ErTiFe11C (Imm2)

The starting structure is Materials Project mp-1225513.

VASP relaxed the atoms and the lattice in PBE, with PBE PAW potentials (C, Ti_pv, Fe_pv, Er_3), a 520 eV cutoff, Gaussian smearing of 0.1 eV and 6×6×6 k-points along the computed cell's own vectors. The spins are collinear and spin–orbit coupling is left out, so no moment has an orbital part. An atom's moment is the part within a sphere round it, so the atoms' moments needn't add up to the cell's. In a test, such moments on V to Ni lay typically 0.2 to 0.4 μB from measured ordered moments.

Computing times, on virtual CPUs of a shared Intel Xeon server
Method | k-points | Work | Runs | Total CPU time
PBE (VASP) | 6×6×6 | 1 cell of 14 atoms, relaxed | 5 | 57 h
A total includes any relaxation, mostly from another method's geometry, and further runs for band edges, spin states, other properties or references, whose cells and meshes can differ.

The 4f electrons of Er are frozen in the core, as in Er³⁺, so no computed moment includes theirs. By Hund's rules the free ion has 9 μB, from spin and orbit together, and a crystal's field can lower that. The PBE formation energy is against the pure elements, each relaxed by the same method, and has no fitted corrections. In a test on known compounds, such values lay typically 0.05 eV per atom from measured enthalpies, and over 0.18 in one case of ten. It doesn't show whether the crystal is stable against other compounds.

The crystal is orthorhombic (Imm2). Its 14-atom cell in fractional coordinates:
a, b, c = 6.473, 6.473, 6.473 Å; α, β, γ = 136.49°, 97.56°, 98.23°
C 0.9983 0.4983 0.5
Ti 0.3667 0.3667 0
Fe 0.7754 0.2754 0.5
Fe 0.222 0.722 0.5
Fe 0.2221 0.5023 0.7198
Fe 0.7824 0.5023 0.2802
Fe 0.5005 0.9988 0.001
Fe 0.5005 0.4996 0.5018
Fe 0.9978 0.9988 0.4982
Fe 0.9978 0.4996 0.999
Fe 0.6442 0.6442 0
Fe 0.642 0.0002 0.6418
Fe 0.3583 0.0002 0.3582
Er 0.9918 0.9918 0

Spin moments in μB, without the 4f electrons of Er, in the same order of atoms:
PBE: −0.12 −0.83 1.78 1.74 1.77 1.77 2.20 2.20 2.20 2.20 2.25 2.55 2.55 −0.40

Net spin moment of the 14-atom cell, without the 4f electrons of Er: PBE gives 21.30 μB
Formation energy: PBE gives −0.104 eV/atom
Volume: PBE gives 12.39 Å³ per atom

In PBE the state given has antiparallel spins that don't cancel, and no gap or one of under 0.1 eV. Its spins started with sizes of 3 μB on Fe. The crystal was first relaxed from a start with parallel spins, and one other pattern of signs was then tried at that geometry. That ended with much the same moments as the first. An order that wasn't tried may lie lower. The relaxation kept the symmetry of the atoms and their starting spins. Any distortions of under 0.02 Å were then averaged out.